Computed properties of NbNiSi (P4222)

This crystal was built from TaNiSi (F-43m; itself made from NiSi2 by substitution) by replacing Ta by Nb, then rearranging the Si and Nb atoms into a pattern of space group P4222.

How was it computed?
We optimised the atoms and lattice with plane-wave PBE in GPAW, keeping the symmetry. We then ran r2SCAN (VASP) on the result. For comparison we relaxed it with the machine-learned potential SevenNet-0.

Computing times, on virtual CPUs of a shared server
Method | k-points | One run
PBE (GPAW) | 5×5×5 | 78 s on 6 CPUs
r2SCAN (VASP) | 5×5×5 | not given
SevenNet-0 | n/a | under 1 s on 1 CPU
One run is the wall time to compute the 12-atom cell from scratch, at fixed geometry with those k-points, plus any analysis of its bands, orbitals and charges, which differs between methods.

The density of states is a broadened average over interpolated bands, and can be 20% or more from the value at the Fermi level itself. The properties listed below are for a state with no moment on Ni.

Where are the atoms?
The crystal is tetragonal (P4222). Its primitive cell in POSCAR format:
NbNiSi
1.0
-5.7202 0 0
0 0 5.7202
0 5.7178 0
Si Nb Ni
4 4 4
Direct
0.75 0.25 0.25
0.75 0.75 0.75
0.25 0.75 0.75
0.75 0.75 0.25
0.25 0.25 0.75
0.25 0.75 0.25
0.25 0.25 0.25
0.75 0.25 0.75
0.9826 0.9826 0
0.9826 0.5174 0.5
0.5174 0.9826 0.5
0.5174 0.5174 0

What does the calculation predict?
Formation energy (eV/atom): PBE gives −0.086, SevenNet-0 gives −0.203
Volume per atom (Å³): PBE gives 15.59, SevenNet-0 gives 15.59
Bulk modulus (GPa): SevenNet-0 gives 190
Density of states within 0.4 eV of E_F (states/eV per atom): PBE gives 0.85, r2SCAN gives 0.76

It has no band gap in PBE, and the states at the Fermi level are mainly Nb d and Ni d.

What is known of its stability?
At 0 K, SevenNet-0 finds it unstable, with imaginary vibration at the zone centre (down to 28i cm⁻¹). In PBE another ordering, of space group F-43m, lies 304 meV/atom lower.